Trigonal Au4C3 from first principles

This crystal was derived from Al4C3 (R-3m) by replacing Al by Au.

Method
Structure relaxed by PBE in the program Quantum ESPRESSO. Relaxed separately: the machine-learned potential PET-MAD-S 1.6.

Computing times, on virtual CPUs of a shared server
Method | k-points | One run
PBE (Quantum ESPRESSO) | 10×10×10 | 1.7 min on 4 CPUs
PET-MAD-S 1.6 | n/a | under 1 s on 1 CPU
One run is the wall time to compute the 7-atom cell from scratch, at fixed geometry with those k-points, plus any analysis of its bands, orbitals and charges, which differs between methods.

The cell's proportions changed by 35% as it relaxed. A machine-learned potential finds that this structure, once disturbed, distorts and gains at least 157 meV per atom. The density of states is a broadened average over interpolated bands, and can be 20% or more from the value at the Fermi level itself. The formation energy's elemental references include diamond-cubic C.

Structure
The crystal is trigonal, R-3m (No. 166, hexagonal axes), with a = 3.296 Å, c = 33.335 Å. Its sites are C 6c (0, 0, 0.2322), 3a (0, 0, 0); Au 6c (0, 0, 0.1295), 6c (0, 0, 0.2942).

Stability
At 0 K, PET-MAD-S 1.6 finds it unstable, with imaginary vibration at the zone centre (down to 219i cm⁻¹). In PBE it is unstable against its elements.

Properties
Method | Formation energy (eV/atom) | Volume per atom (Å³) | Density of states at E_F (states/eV per atom)
PBE | 1.603 | 14.93 | 0.47
PET-MAD-S 1.6 | 1.687 | 15.51 | n/a

It has no band gap in PBE, and the states at the Fermi level are mainly C p and Au d.